Relaxed structures: NbW3Se5Te3

One point defect at a time was put into NbW3Se5Te3: Se vacancy (site 1 of 5); Te vacancy (site 3 of 3). The perfect cell has 24 atoms. Its lattice was held, and the atoms relaxed.

NbW3Se5Te3 (Cm), relaxed in r2SCAN+rVV10:
{"group": "Cm", "cell": {"a": 27.527, "b": 3.428, "c": 5.942, "beta": 102.46}, "sites": [["Nb", "2a", 0.3743, 0.5, 0.5471], ["Se", "2a", 0.1874, 0, 0.8544], ["Se", "2a", 0.3125, 0, 0.6514], ["Se", "2a", 0.3142, 0.5, 0.1425], ["Se", "2a", 0.4346, 0.5, 0.2634], ["Se", "2a", 0.4363, 0, 0.7744], ["Te", "2a", 0.057, 0, 0.7244], ["Te", "2a", 0.0595, 0.5, 0.2249], ["Te", "2a", 0.1951, 0.5, 0.3605], ["W", "2a", 0.1271, 0.5, 0.953], ["W", "2a", 0.1272, 0, 0.4676], ["W", "2a", 0.3745, 0, 0.0364]]}

NbW3Se5Te3 (started in Cm), relaxed in rVV10 (doubtful: it relaxed to a cell whose proportions differ from the given one's by over 8%):
24
Lattice="1.2374 -3.4805 -5.9047 1.2374 3.4805 -5.9047 12.5908 -1.7402 5.7132" pbc="T T T"
Se 3.771 0 -9.509
Nb 4.965 0 -7.145
Se 3.102 -1.74 -6.514
Se 3.102 1.74 -6.514
Te 9.681 -0.001 -6.205
Se 6.411 -1.74 -5.815
W 11.282 -1.74 -4.789
W 4.353 -1.74 -4.25
W 4.353 1.74 -4.25
Se 2.534 0 -3.604
Se 9.262 -1.74 -3.2
Se 9.262 1.74 -3.2
Se 5.765 -3.48 -2.932
Se 5.765 0 -2.932
Te 12.759 -1.74 -2.466
W 10.684 -3.48 -1.926
W 10.684 0 -1.926
Nb 3.727 0 -1.24
Te 8.443 -0.001 -0.301
Se 5.173 -1.74 0.09
Te 12.073 -3.48 0.46
Te 12.073 0 0.46
W 10.044 -1.74 1.116
Te 11.521 -1.74 3.439

A neutral Se vacancy (site 1 of 5) in NbW3Se5Te3 (Cm), 24-atom cell, relaxed in r2SCAN+rVV10:
23
Lattice="1.2177 -3.4278 -5.8164 1.2177 3.4278 -5.8164 12.5457 -1.7139 5.6604" pbc="T T T"
Nb 4.941 0 -7.252
Se 3.121 -1.739 -6.367
Se 3.121 1.738 -6.367
Te 9.636 0.002 -6.074
Se 6.299 -1.678 -5.727
W 11.203 -1.716 -4.691
W 4.314 -1.864 -4.103
W 4.314 1.863 -4.103
Se 2.571 0 -3.568
Se 9.232 -1.713 -3.114
Se 9.232 1.714 -3.116
Se 5.853 -3.428 -2.856
Se 5.701 0 -2.946
Te 12.654 -1.714 -2.402
W 10.617 -3.429 -1.858
W 10.618 0.002 -1.857
Nb 3.727 0 -1.25
Te 8.412 -0.001 -0.264
Se 5.081 -1.75 0.089
Te 11.982 -3.429 0.488
Te 11.985 0.002 0.487
W 9.99 -1.711 1.128
Te 11.439 -1.713 3.418

A neutral Se vacancy (site 1 of 5) in NbW3Se5Te3 (Cm), 24-atom cell, relaxed in rVV10 (doubtful: it relaxed to a cell whose proportions differ from the given one's by over 8%):
23
Lattice="1.2374 -3.4805 -5.9047 1.2374 3.4805 -5.9047 12.5908 -1.7402 5.7132" pbc="T T T"
Nb 4.982 -0.001 -7.367
Se 3.128 -1.761 -6.479
Se 3.128 1.76 -6.479
Te 9.673 0.002 -6.191
Se 6.359 -1.705 -5.825
W 11.266 -1.743 -4.784
W 4.339 -1.896 -4.174
W 4.339 1.895 -4.174
Se 2.566 -0.001 -3.632
Se 9.257 -1.739 -3.187
Se 9.258 1.74 -3.189
Se 5.75 0 -2.996
Se 5.912 -3.481 -2.906
Te 12.747 -1.74 -2.461
W 10.672 -3.481 -1.913
W 10.673 0.002 -1.911
Nb 3.745 0 -1.279
Te 8.428 -0.001 -0.294
Se 5.121 -1.776 0.08
Te 12.061 -3.483 0.473
Te 12.065 0.003 0.472
W 10.034 -1.736 1.123
Te 11.512 -1.739 3.448

A neutral Te vacancy (site 3 of 3) in NbW3Se5Te3 (Cm), 24-atom cell, relaxed in r2SCAN+rVV10:
23
Lattice="1.2177 -3.4278 -5.8164 1.2177 3.4278 -5.8164 12.5457 -1.7139 5.6604" pbc="T T T"
Se 3.733 -0.004 -9.363
Nb 4.906 0.005 -7.036
Se 3.076 -1.715 -6.405
Se 3.07 1.713 -6.404
Te 9.731 0 -6.005
Se 6.319 -1.712 -5.723
W 11.274 -1.924 -4.802
W 4.304 -1.719 -4.175
W 4.309 1.718 -4.18
Se 2.519 0.002 -3.547
Se 9.338 -1.667 -3.142
Se 9.338 1.668 -3.142
Se 5.697 -3.429 -2.881
Se 5.687 0 -2.888
Te 12.658 -1.713 -2.406
W 10.645 -3.427 -1.862
W 10.607 0.001 -1.657
Nb 3.688 -0.006 -1.216
Te 8.255 0.001 -0.314
Se 5.109 -1.717 0.094
Te 11.995 -3.427 0.48
W 10.056 -1.502 1.015
Te 11.441 -1.714 3.41

A neutral Te vacancy (site 3 of 3) in NbW3Se5Te3 (Cm), 24-atom cell, relaxed in rVV10 (doubtful: it relaxed to a cell whose proportions differ from the given one's by over 8%):
23
Lattice="1.2374 -3.4805 -5.9047 1.2374 3.4805 -5.9047 12.5908 -1.7402 5.7132" pbc="T T T"
Se 3.741 -0.003 -9.513
Nb 4.94 0.003 -7.156
Se 3.08 -1.74 -6.513
Se 3.075 1.741 -6.51
Te 9.788 -0.001 -6.12
Se 6.375 -1.736 -5.818
W 11.355 -1.984 -4.912
W 4.326 -1.746 -4.243
W 4.331 1.746 -4.246
Se 2.508 0.003 -3.609
Se 9.383 -1.692 -3.214
Se 9.383 1.691 -3.214
Se 5.751 -3.479 -2.929
Se 5.738 0 -2.938
Te 12.755 -1.737 -2.467
W 10.709 -3.481 -1.918
W 10.667 0 -1.677
Nb 3.702 -0.003 -1.247
Te 8.248 0 -0.351
Se 5.143 -1.744 0.087
Te 12.08 -3.481 0.464
W 10.117 -1.497 0.993
Te 11.518 -1.744 3.437
